Relaxed structures: BaSeO4

Hydrostatic pressure was applied to BaSeO4. The atoms and the lattice relaxed at each pressure.

BaSeO4 (F-43m), unstable to distortion according to a learned potential, relaxed in PBEsol (VASP):
{"group": "F-43m", "cell": {"a": 7.582}, "sites": [["Ba", "4b", 0, 0, 0.5], ["O", "16e", 0.1265, 0.1265, 0.1265], ["Se", "4a", 0, 0, 0]]}

BaSeO4 (F-43m), at 2.5 GPa, relaxed in PBEsol (VASP):
{"group": "F-43m", "cell": {"a": 7.459}, "sites": [["Ba", "4b", 0, 0, 0.5], ["O", "16e", 0.1281, 0.1281, 0.1281], ["Se", "4a", 0, 0, 0]]}

BaSeO4 (F-43m), at 5 GPa, relaxed in PBEsol (VASP):
{"group": "F-43m", "cell": {"a": 7.365}, "sites": [["Ba", "4b", 0, 0, 0.5], ["O", "16e", 0.1294, 0.1294, 0.1294], ["Se", "4a", 0, 0, 0]]}

BaSeO4 (F-43m), at 7.5 GPa, relaxed in PBEsol (VASP):
{"group": "F-43m", "cell": {"a": 7.287}, "sites": [["Ba", "4b", 0, 0, 0.5], ["O", "16e", 0.1304, 0.1304, 0.1304], ["Se", "4a", 0, 0, 0]]}

BaSeO4 (F-43m), at 10 GPa, relaxed in PBEsol (VASP):
{"group": "F-43m", "cell": {"a": 7.221}, "sites": [["Ba", "4b", 0, 0, 0.5], ["O", "16e", 0.1312, 0.1312, 0.1312], ["Se", "4a", 0, 0, 0]]}
